Relaxed structures: GaBi

The outermost plane of Bi on both faces of a (110) film of GaBi was replaced by P, As or Sb. The film has 10 atoms in its cell. They relaxed, at the in-plane lattice that an earlier step gave it.

A (110) film of GaBi, about 11 Å thick, relaxed in PBEsol:
10
Lattice="6.3335 0 0 0 4.4785 0 0 0 21.9574" pbc="T T F"
Bi 3.071 2.239 6.244
Ga 4.396 0 7.056
Ga 1.766 2.239 8.662
Bi 0.163 0 8.766
Ga 4.864 0 10.979
Bi 3.262 2.239 10.979
Bi 0.163 0 13.191
Ga 1.766 2.239 13.295
Ga 4.396 0 14.901
Bi 3.071 2.239 15.714

A (110) film of GaBi, about 11 Å thick, with P for the outermost Bi, relaxed in PBEsol:
10
Lattice="6.3335 0 0 0 4.4785 0 0 0 22.4701" pbc="T T F"
P 3.184 2.239 7.003
Ga 4.182 0 7.513
Ga 1.807 2.239 8.896
Bi 0.182 0 8.959
Ga 4.933 0 11.235
Bi 3.274 2.239 11.235
Bi 0.182 0 13.511
Ga 1.807 2.239 13.574
Ga 4.182 0 14.957
P 3.184 2.239 15.467

A (110) film of GaBi, about 11 Å thick, with As for the outermost Bi, relaxed in PBEsol:
10
Lattice="6.3335 0 0 0 4.4785 0 0 0 22.4701" pbc="T T F"
As 3.146 2.239 6.862
Ga 4.237 0 7.458
Ga 1.797 2.239 8.91
Bi 0.179 0 8.975
Ga 4.919 0 11.235
Bi 3.28 2.239 11.235
Bi 0.179 0 13.495
Ga 1.797 2.239 13.56
Ga 4.237 0 15.012
As 3.146 2.239 15.608

A (110) film of GaBi, about 11 Å thick, with Sb for the outermost Bi, relaxed in PBEsol:
10
Lattice="6.3335 0 0 0 4.4785 0 0 0 22.4701" pbc="T T F"
Sb 3.105 2.239 6.619
Ga 4.354 0 7.356
Ga 1.765 2.239 8.919
Bi 0.166 0 9.013
Ga 4.872 0 11.235
Bi 3.264 2.239 11.235
Bi 0.166 0 13.457
Ga 1.765 2.239 13.551
Ga 4.354 0 15.114
Sb 3.105 2.239 15.851
